Orthorhombic AuGaSTe from first principles

AuGaSTe was built from AgGaSTe (I212121) by replacing Ag by Au.

We optimised the atoms and lattice with plane-wave r2SCAN in our DFT code, keeping the symmetry. For comparison we relaxed it with the hybrid HSE06 (VASP), PBEsol (our DFT code) and the machine-learned potential PET-OMAD-S.

Computing times, on virtual CPUs of a shared AMD EPYC server
Method | k-points | One run
r2SCAN (our DFT code) | 6×6×6 | 96 s on 1 CPU
r2SCAN (VASP) | 6×6×6 | not given
PBEsol (our DFT code) | 6×6×6 | 61 s on 1 CPU
r2SCAN+D3(BJ)-ATM (our DFT code) | 6×6×6 | 55 s on 1 CPU
MS-PBEl (VASP) | 6×6×6 | not given
HISS (our DFT code) | 3×3×3 | 1.9 min on 1 CPU
HSE06 (VASP) | 3×3×3 | not given
PET-OMAD-S | n/a | under 1 s on 1 CPU
One run is the wall time to compute the 8-atom cell from scratch, at fixed geometry with those k-points, plus any analysis of its bands, orbitals and charges, which differs between methods. Semilocal runs correct the energies, forces and stresses of HISS (our DFT code) and HSE06 (VASP) for a coarse k-mesh, and a single run's time leaves them out.

A machine-learned potential finds that this structure, once disturbed, distorts and gains at least 57 meV per atom. Spin-orbit coupling is left out of the properties listed below, though the crystal holds Te. The formation energy's elemental references include the S8 molecule. The HSE06 k-mesh is coarse, which can put its gap about 0.1 eV off.

data_AuGaSTe
_symmetry_space_group_name_H-M 'I212121'
_symmetry_Int_Tables_number 24
_cell_length_a 5.872
_cell_length_b 6.102
_cell_length_c 11.369
_cell_angle_alpha 90
_cell_angle_beta 90
_cell_angle_gamma 90
loop_
_atom_site_label
_atom_site_fract_x
_atom_site_fract_y
_atom_site_fract_z
S1 0.25 0.4622 0
Ga1 0 0.25 0.1117
Au1 0 0.25 0.6069
Te1 0.2414 0 0.25

Ga has 2 S at 2.33 and 2 Te at 2.61 Å.

Property | r2SCAN | HSE06 | PBEsol | PET-OMAD-S
Band gap (eV) | 0.00 | 0.54 | 0.00 | n/a
Formation energy (eV/atom) | −0.316 | −0.335 | −0.233 | −0.222
Volume per atom (Å³) | 25.46 | 25.65 | 24.84 | 24.87
Harmonic-mean electron mass (m_e) | n/a | 0.069 | n/a | n/a
Harmonic-mean hole mass (m_e) | n/a | 0.16 | n/a | n/a
Highest TO phonon at Γ (cm⁻¹) | 310 | n/a | 299 | 302

It has no band gap in r2SCAN. The hybrid HISS in our DFT code disagrees on the band gap, giving 1.00 eV.

At 0 K, r2SCAN finds it unstable, with imaginary vibration at the zone centre (down to 41i cm⁻¹).